Relaxed structures: Mn2IrCo2PtAl2

In Mn2IrCo2PtAl2, one Co atom in 8 (site 1 of 2) was replaced by Fe, Ni or Ru. All runs used one cell of 32 atoms, in which the atoms and the lattice relaxed.

Mn2IrCo2PtAl2 (P-4m2), spin-polarized, relaxed in PBEsol:
{"group": "P-4m2", "cell": {"a": 4.156, "c": 5.86}, "sites": [["Al", "2g", 0, 0.5, 0.752], ["Co", "1a", 0, 0, 0], ["Co", "1c", 0.5, 0.5, 0.5], ["Ir", "1b", 0.5, 0.5, 0], ["Mn", "2g", 0, 0.5, 0.2455], ["Pt", "1d", 0, 0, 0.5]]}

Fe substituting for Co (site 1 of 2) in Mn2IrCo2PtAl2 (P-4m2), 1 in 8, spin-polarized, relaxed in PBEsol:
{"group": "I-4m2", "cell": {"a": 8.3, "c": 11.733}, "sites": [["Al", "8i", 0, 0.2499, 0.1243], ["Al", "8i", 0, 0.25, 0.6239], ["Co", "2b", 0, 0, 0.5], ["Co", "4f", 0, 0.5, 0.5001], ["Co", "8h", 0.25, 0.25, 0.75], ["Fe", "2a", 0, 0, 0], ["Ir", "8g", 0.2498, 0.2498, 0], ["Mn", "8i", 0, 0.2493, 0.8775], ["Mn", "8i", 0, 0.2499, 0.3777], ["Pt", "2c", 0, 0.5, 0.25], ["Pt", "2d", 0, 0.5, 0.75], ["Pt", "4e", 0, 0, 0.2503]]}

Fe substituting for Co (site 1 of 2) in Mn2IrCo2PtAl2 (P-4m2), 1 in 8, spin-polarized, relaxed in r2SCAN:
{"group": "I-4m2", "cell": {"a": 8.439, "c": 11.761}, "sites": [["Al", "8i", 0, 0.2486, 0.6234], ["Al", "8i", 0, 0.2561, 0.1246], ["Co", "2b", 0, 0, 0.5], ["Co", "4f", 0, 0.5, 0], ["Co", "8h", 0.2498, 0.2502, 0.75], ["Fe", "2a", 0, 0, 0], ["Ir", "8g", 0.2491, 0.2491, 0], ["Mn", "8i", 0, 0.2481, 0.3768], ["Mn", "8i", 0, 0.2556, 0.8761], ["Pt", "2c", 0, 0.5, 0.25], ["Pt", "2d", 0, 0.5, 0.75], ["Pt", "4e", 0, 0, 0.2455]]}

Ni substituting for Co (site 1 of 2) in Mn2IrCo2PtAl2 (P-4m2), 1 in 8, spin-polarized, relaxed in PBEsol:
{"group": "I-4m2", "cell": {"a": 8.308, "c": 11.779}, "sites": [["Al", "8i", 0, 0.25, 0.6237], ["Al", "8i", 0, 0.2509, 0.1246], ["Co", "2b", 0, 0, 0.5], ["Co", "4f", 0, 0.5, 0.5002], ["Co", "8h", 0.2499, 0.2501, 0.75], ["Ir", "8g", 0.2494, 0.2494, 0], ["Mn", "8i", 0, 0.2502, 0.3772], ["Mn", "8i", 0, 0.2511, 0.8761], ["Ni", "2a", 0, 0, 0], ["Pt", "2c", 0, 0.5, 0.25], ["Pt", "2d", 0, 0.5, 0.75], ["Pt", "4e", 0, 0, 0.2503]]}

Ni substituting for Co (site 1 of 2) in Mn2IrCo2PtAl2 (P-4m2), 1 in 8, spin-polarized, relaxed in r2SCAN:
{"group": "I-4m2", "cell": {"a": 8.39, "c": 11.829}, "sites": [["Al", "8i", 0, 0.2505, 0.6235], ["Al", "8i", 0, 0.2518, 0.1243], ["Co", "2b", 0, 0, 0.5], ["Co", "4f", 0, 0.5, 0.5001], ["Co", "8h", 0.2499, 0.2501, 0.75], ["Ir", "8g", 0.2493, 0.2493, 0], ["Mn", "8i", 0, 0.2504, 0.3768], ["Mn", "8i", 0, 0.2516, 0.8759], ["Ni", "2a", 0, 0, 0], ["Pt", "2c", 0, 0.5, 0.25], ["Pt", "2d", 0, 0.5, 0.75], ["Pt", "4e", 0, 0, 0.2495]]}

Ru substituting for Co (site 1 of 2) in Mn2IrCo2PtAl2 (P-4m2), 1 in 8, spin-polarized, relaxed in PBEsol:
{"group": "I-4m2", "cell": {"a": 8.331, "c": 11.754}, "sites": [["Al", "8i", 0, 0.249, 0.6233], ["Al", "8i", 0, 0.2531, 0.1256], ["Co", "2b", 0, 0, 0.5], ["Co", "4f", 0, 0.5, 0.5004], ["Co", "8h", 0.2499, 0.2501, 0.75], ["Ir", "8g", 0.25, 0.25, 0.5], ["Mn", "8i", 0, 0.2497, 0.3779], ["Mn", "8i", 0, 0.2535, 0.8753], ["Pt", "2c", 0, 0.5, 0.25], ["Pt", "2d", 0, 0.5, 0.75], ["Pt", "4e", 0, 0, 0.2502], ["Ru", "2a", 0, 0, 0]]}

Ru substituting for Co (site 1 of 2) in Mn2IrCo2PtAl2 (P-4m2), 1 in 8, spin-polarized, relaxed in r2SCAN:
{"group": "I-4m2", "cell": {"a": 8.398, "c": 11.852}, "sites": [["Al", "8i", 0, 0.2494, 0.623], ["Al", "8i", 0, 0.2529, 0.125], ["Co", "2b", 0, 0, 0.5], ["Co", "4f", 0, 0.5, 0.5003], ["Co", "8h", 0.25, 0.25, 0.75], ["Ir", "8g", 0.25, 0.25, 0], ["Mn", "8i", 0, 0.25, 0.3775], ["Mn", "8i", 0, 0.2536, 0.8749], ["Pt", "2c", 0, 0.5, 0.25], ["Pt", "2d", 0, 0.5, 0.75], ["Pt", "4e", 0, 0, 0.2503], ["Ru", "2a", 0, 0, 0]]}
